Orthorhombic Ti2Mo2C3N from first principles

This crystal was derived from Ti2Nb2C3N (Cmmm; itself made from TiC by substitution) by replacing Nb by Mo.

We optimised the atoms and lattice with plane-wave r2SCAN in our DFT code, keeping the symmetry. For comparison we relaxed it with the hybrid HSE06 (our DFT code) and PBEsol (our DFT code).

Computing times, on virtual CPUs of a shared AMD EPYC server
Method | k-points | One run
r2SCAN (our DFT code) | 7×7×11 | 45 s on 1 CPU
r2SCAN (VASP) | 7×7×11 | not given
PBEsol (our DFT code) | 7×7×11 | 29 s on 1 CPU
r2SCAN (our DFT code, second run) | 7×7×11 | 28 s on 1 CPU
HSE12s (our DFT code) | 6×6×9 | 78 s on 2 CPUs
HSE06 (our DFT code) | 6×6×9 | 79 s on 2 CPUs
One run is the wall time to compute the 8-atom cell from scratch, at fixed geometry with those k-points, plus any analysis of its bands, orbitals and charges, which differs between methods.

The formation energy's elemental references include diamond-cubic C. The resistivity is only the part that phonons cause in a perfect, ordered crystal, by the Boltzmann equation with harmonic phonons and no thermal expansion. In tests, half of 74 compounds measured 1.1 to 2 times r2SCAN's value, or 1.2 to 2.1 times PBEsol's, in part from their defects. A quarter measured more, carbides often several times as much, and a few about a third less than was computed. The mean over directions is the inverse of the mean conductivity, and is near a polycrystal's value. HSE06 tends to make a metal's bands too wide and its moments too large, so a GGA is often nearer to measurement.

Property | Method and value
Formation energy (eV/atom) | r2SCAN gives −0.699, HSE06 gives −0.629, PBEsol gives −0.667
Volume per atom (Å³) | r2SCAN gives 10.18, HSE06 gives 9.97, PBEsol gives 9.95
Resistivity from phonons at 300 K (mean over directions), in μΩ cm | PBEsol gives 28.9
Bulk modulus (GPa) | PBEsol gives 302

It has no band gap in r2SCAN, and the states at the Fermi level are mainly Mo d and Ti d. It has none in HSE12s or HSE06 either.

At 0 K, PBEsol finds no imaginary vibration in a supercell of 128 atoms, though the machine-learned potential PET-MAD-S 1.6 finds it unstable, with imaginary vibration in a supercell of 64 atoms (down to 138i cm⁻¹).

The crystal is orthorhombic (Cmmm). Its primitive cell in fractional coordinates:
a, b, c = 5.26, 5.26, 3.109 Å; α, β, γ = 90°, 90°, 108.72°
C 0 0.5 0
C 0.5 0.5 0.5
C 0.5 0 0
N 0 0 0.5
Ti 0.2432 0.7568 0.5
Ti 0.7568 0.2432 0.5
Mo 0.2778 0.2778 0
Mo 0.7222 0.7222 0